Computed properties of MgZr2Al (I4/mmm)

MgZr2Al was modelled from ScZr2Al (I4/mmm) by replacing Sc by Mg.

r2SCAN: meta-GGA DFT (our DFT code), gave the structure
PBEsol: plane-wave DFT (our DFT code), relaxed for itself

Computing times, on virtual CPUs of a shared AMD EPYC server
Method | k-points | One run
r2SCAN (our DFT code) | 11×11×11 | 36 s on 1 CPU
PBEsol (our DFT code) | 11×11×11 | 23 s on 1 CPU
TM (VASP) | 11×11×11 | not given
r2SCAN+SOC (our DFT code) | 11×11×11 | 65 s on 1 CPU
HISS+SOC (our DFT code) | 9×9×9 | 74 s on 16 CPUs
HSE06 (our DFT code) | 9×9×9 | 27 s on 4 CPUs
One run is the wall time to compute the 4-atom cell from scratch, at fixed geometry with those k-points, plus any analysis of its bands, orbitals and charges, which differs between methods.

The plasma energy is the unscreened one, from the bands' slopes on the Fermi surface, which was sampled on a fine grid of its own, and not on the k-mesh. It is not the plasmon's energy, which is shifted by transitions between bands. Among metals that have been measured, Drude fits to optical data mostly come within 10% of such values for simple and noble metals. They are up to about 40% lower for transition metals and their compounds, and lower still for strongly correlated ones. The mean over directions is a root mean square, and can be far from the value in any one direction: here the values in the basal plane and along c differ by a factor of up to 1.7. The resistivity is only the part that phonons cause in a perfect, ordered crystal, by the Boltzmann equation with harmonic phonons and no thermal expansion. In tests, half of 74 compounds measured 1.1 to 2 times r2SCAN's value, or 1.2 to 2.1 times PBEsol's, in part from their defects. A quarter measured more, carbides often several times as much, and a few about a third less than was computed. The mean over directions is the inverse of the mean conductivity, and is near a polycrystal's value.

{"space_group": "I4/mmm (No. 139)", "abc_angstrom": [4.405, 4.405, 8.439], "angles": [90, 90, 90], "sites": [["Al", "2b", 0, 0, 0.5], ["Mg", "2a", 0, 0, 0], ["Zr", "4d", 0, 0.5, 0.25]]}

Method | Formation energy (eV/atom) | Volume per atom (Å³) | Resistivity from phonons at 300 K (mean over directions), in μΩ cm | Drude plasma energy (mean over directions), in eV
r2SCAN | −0.212 | 20.47 | 40.8 | 4.14
PBEsol | −0.192 | 19.89 | 30.2 | 4.38

It has no band gap in r2SCAN, and the states at the Fermi level are mainly Zr d. It has none in HISS+SOC or HSE06 either.

At 0 K, r2SCAN finds no imaginary vibration in a supercell of 256 atoms.